Relaxed structures: YLuO3

In YLuO3, a fraction x of the Lu atoms was replaced by Sc. Every composition used one cell of 10 atoms with 2 of these sites, and the atoms and the lattice relaxed.

YLuO3 (R3c), relaxed in PBE (VASP) (doubtful):
{"group": "R3c", "cell": {"a": 5.717, "c": 14.977}, "sites": [["Lu", "6a", 0, 0, 0.3557], ["O", "18b", 0.0468, 0.3662, 0.4182], ["Y", "6a", 0, 0, 0.1399]]}
